Relaxed structures: Ti3Co5

A uniaxial stress strained Ti3Co5 along [001]. Positive strain is tensile. Indices refer to the conventional cell of the ordered crystal (Cmmm). On the tetragonal axes of the simpler crystal in which Ti and Co aren't told apart, [001] is of the type <110>. The atoms and the rest of the lattice relaxed, so that the only stress is the imposed one.

Ti3Co5 (Cmmm), -0.5% uniaxial strain along [001], spin-polarized, relaxed in PBEsol (GPAW):
{"group": "Cmmm", "cell": {"a": 6.428, "b": 7.634, "c": 3.842}, "sites": [["Co", "2b", 0, 0.5, 0], ["Co", "4e", 0.25, 0.25, 0], ["Co", "4h", 0.2179, 0, 0.5], ["Ti", "2a", 0, 0, 0], ["Ti", "4j", 0, 0.2897, 0.5]]}

Ti3Co5 (Cmmm), +0.5% uniaxial strain along [001], spin-polarized, relaxed in PBEsol (GPAW):
{"group": "Cmmm", "cell": {"a": 6.398, "b": 7.619, "c": 3.88}, "sites": [["Co", "2b", 0, 0.5, 0], ["Co", "4e", 0.25, 0.25, 0], ["Co", "4h", 0.2172, 0, 0.5], ["Ti", "2a", 0, 0, 0], ["Ti", "4j", 0, 0.2897, 0.5]]}

Ti3Co5 (Cmmm), +1% uniaxial strain along [001], spin-polarized, relaxed in PBEsol (GPAW):
{"group": "Cmmm", "cell": {"a": 6.384, "b": 7.611, "c": 3.9}, "sites": [["Co", "2b", 0, 0.5, 0], ["Co", "4e", 0.25, 0.25, 0], ["Co", "4h", 0.2169, 0, 0.5], ["Ti", "2a", 0, 0, 0], ["Ti", "4j", 0, 0.2897, 0.5]]}

Ti3Co5 (Cmmm), +1% uniaxial strain along [001], other dimensions held, spin-polarized, relaxed in PBEsol (GPAW):
{"group": "Cmmm", "cell": {"a": 6.413, "b": 7.627, "c": 3.9}, "sites": [["Co", "2b", 0, 0.5, 0], ["Co", "4e", 0.25, 0.25, 0], ["Co", "4h", 0.2171, 0, 0.5], ["Ti", "2a", 0, 0, 0], ["Ti", "4j", 0, 0.2898, 0.5]]}
